Y2HoCs3Se6 (C2/m)

Y2HoCs3Se6 was derived from HoTlSe2 (R-3m) by replacing Tl by Cs, then replacing 66.7% of the Ho by Y in an ordered pattern.

We optimised the atoms and lattice with plane-wave PBEsol in our DFT code, keeping the symmetry. We then ran the hybrid HSE06 (VASP) on the result. For comparison we relaxed it with the machine-learned potential PET-OMat-S+D3(BJ).

Computing times, on virtual CPUs of a shared AMD EPYC server
Method | k-points | One run
PBEsol (our DFT code) | 4×4×3 | 76 s on 8 CPUs
r2SCAN (VASP) | 4×4×3 | not given
HSE06 (VASP) | 2×2×2 | not given
PET-OMat-S+D3(BJ) | n/a | under 1 s on 1 CPU
One run is the wall time to compute the 12-atom cell from scratch, at fixed geometry with those k-points, plus any analysis of its bands, orbitals and charges, which differs between methods.

PBEsol: Without U the 4f levels lie too near the Fermi level. HSE06: An open 4f shell can settle in one of several states. Bulk Y2HoCs3Se6 was computed with parallel spins. At its relaxed geometry under PBEsol, the lower of two antiparallel starts ends within 15 meV per magnetic atom, so the true order is left open.

The crystal is monoclinic, C2/m (No. 12), with a = 7.254 Å, b = 12.565 Å, c = 8.568 Å, β = 106.4°. Its sites are Se 8j (0.271, 0.1664, 0.313), 4i (0.230, 0, 0.687); Y 4h (0, 0.1666, 1/2); Ho 2d (0, 1/2, 1/2); Cs 4g (0, 0.3330, 0), 2a (0, 0, 0).

Band gap (eV): PBEsol gives 0.48, HSE06 gives 2.59
Formation energy (eV/atom): PBEsol gives −1.742, PET-OMat-S+D3(BJ) gives −1.774
Spin moment per atom (μB): PBEsol gives 0.33, HSE06 gives 0.33
Volume per atom (Å³): PBEsol gives 31.22, PET-OMat-S+D3(BJ) gives 31.60

In PBEsol the valence edge is mainly Se p; the conduction edge is mainly Ho f. With 6×6×4 k-points in place of 4×4×3, PBEsol gives a band gap of 0.37 eV. The hybrid M08-SO in the program VASP has no result, as it failed a test of convergence.

At 0 K, PET-OMat-S+D3(BJ) finds no imaginary vibration at the zone centre.